Relaxed structures: ZnAl2O4

One point defect at a time was put into ZnAl2O4: O vacancy; Li interstitial. The perfect cell has 28 atoms. Its lattice was held, and the atoms relaxed.

A neutral O vacancy in ZnAl2O4 (Fd-3m), 28-atom cell, relaxed in r2SCAN (VASP):
27
Lattice="0 -4.0403 -4.0403 0 -4.0403 4.0403 -8.0806 0 0" pbc="T T T"
Al -7.094 -3.04 -3.008
O -5.166 -2.949 -2.884
O -1.111 -5.171 -1.137
O -6.934 -2.94 -1.1
O -5.166 -1.156 -1.092
Al -2.993 -5.041 -1.045
Al -5.03 -3.059 -0.982
Al -7.094 -1.032 -1
O -3.121 -3.177 -0.864
O -4.882 -4.979 -0.834
Zn -0.012 -4.046 0.006
O -0.911 -7.165 0.903
O -4.882 -3.207 0.939
O -7.184 -0.907 0.907
Al -2.993 -2.995 1
Al -1.014 -0.99 0.99
O -6.948 -5.178 1.138
Al -5.064 -5.092 1.052
O -1.111 -2.903 1.131
O -2.918 -1.117 1.117
Zn -2.258 -5.787 1.747
Zn -6.042 -2.032 2.032
O -2.903 -2.905 2.905
Al -0.996 -3.039 3.039
O -0.911 -4.943 3.125
O -7.169 -3.157 3.157
Zn -4.034 -4.023 4.023

A neutral O vacancy in ZnAl2O4 (Fd-3m), 28-atom cell, relaxed in PBEsol (VASP):
27
Lattice="0 -4.0488 -4.0488 0 -4.0488 4.0488 -8.0975 0 0" pbc="T T T"
Al -7.109 -3.047 -3.013
O -5.174 -2.956 -2.894
O -1.111 -5.18 -1.137
O -6.951 -2.949 -1.099
O -5.174 -1.155 -1.092
Al -2.999 -5.05 -1.046
Al -5.04 -3.064 -0.984
Al -7.109 -1.036 -1.002
O -3.125 -3.178 -0.871
O -4.894 -4.991 -0.839
Zn -0.014 -4.058 0.009
O -0.916 -7.176 0.907
O -4.894 -3.21 0.943
O -7.196 -0.912 0.912
Al -2.999 -3.003 1.001
Al -1.017 -0.991 0.991
O -6.964 -5.187 1.139
Al -5.072 -5.103 1.054
O -1.111 -2.911 1.131
O -2.926 -1.117 1.117
Zn -2.266 -5.798 1.749
Zn -6.058 -2.041 2.041
O -2.911 -2.913 2.913
Al -0.998 -3.046 3.046
O -0.916 -4.956 3.128
O -7.182 -3.164 3.164
Zn -4.04 -4.03 4.03

A neutral Li interstitial in ZnAl2O4 (Fd-3m), 28-atom cell, relaxed in r2SCAN (VASP):
29
Lattice="0 -4.0403 -4.0403 0 -4.0403 4.0403 -8.0806 0 0" pbc="T T T"
O -7.171 -4.906 -3.137
Al -0.981 -5.016 -2.984
O -2.914 -5.125 -2.919
Zn -1.879 -1.871 -1.798
O -6.97 -2.923 -1.154
O -2.925 -6.954 -1.081
O -1.137 -5.146 -1.122
Al -0.977 -7.009 -0.999
Al -3.03 -5.035 -1.026
Al -5.079 -3.077 -1.045
O -7.17 -7.161 -0.883
O -4.923 -4.938 -0.914
O -3.146 -3.142 -0.935
Zn -4.182 -0.222 -0.149
Zn -0.011 -4.017 0.01
O -0.952 -7.13 0.93
Li -3.03 -6.953 0.893
Al -5.084 -5.062 0.948
O -3.135 -4.979 0.893
O -4.914 -3.164 0.865
Al -7.071 -7.061 1.001
Al -3.03 -3.037 1.017
O -5.109 -6.991 1.069
O -6.971 -5.177 1.101
O -1.146 -2.885 1.144
Zn -6.049 -2.031 1.997
O -5.243 -5.258 2.803
Al -7.071 -5.042 3.022
O -0.818 -4.823 3.238

A neutral Li interstitial in ZnAl2O4 (Fd-3m), 28-atom cell, relaxed in PBEsol (VASP):
29
Lattice="0 -4.0488 -4.0488 0 -4.0488 4.0488 -8.0975 0 0" pbc="T T T"
O -7.184 -4.92 -3.143
Al -0.984 -5.026 -2.988
O -2.923 -5.137 -2.93
Zn -1.879 -1.876 -1.799
O -6.987 -2.931 -1.153
O -2.935 -6.974 -1.082
O -1.139 -5.152 -1.119
Al -0.979 -7.021 -0.999
Al -3.037 -5.044 -1.03
Al -5.089 -3.085 -1.047
O -7.183 -7.176 -0.888
O -4.935 -4.954 -0.921
O -3.15 -3.143 -0.937
Zn -4.194 -0.225 -0.148
Zn -0.01 -4.022 0.013
O -0.955 -7.141 0.937
Li -3.037 -6.956 0.883
Al -5.094 -5.074 0.948
O -3.138 -4.991 0.901
O -4.928 -3.17 0.869
Al -7.085 -7.076 1.003
Al -3.037 -3.045 1.021
O -5.118 -7.01 1.068
O -6.988 -5.185 1.102
O -1.145 -2.893 1.146
Zn -6.063 -2.037 1.997
O -5.249 -5.269 2.809
Al -7.085 -5.053 3.028
O -0.824 -4.833 3.245
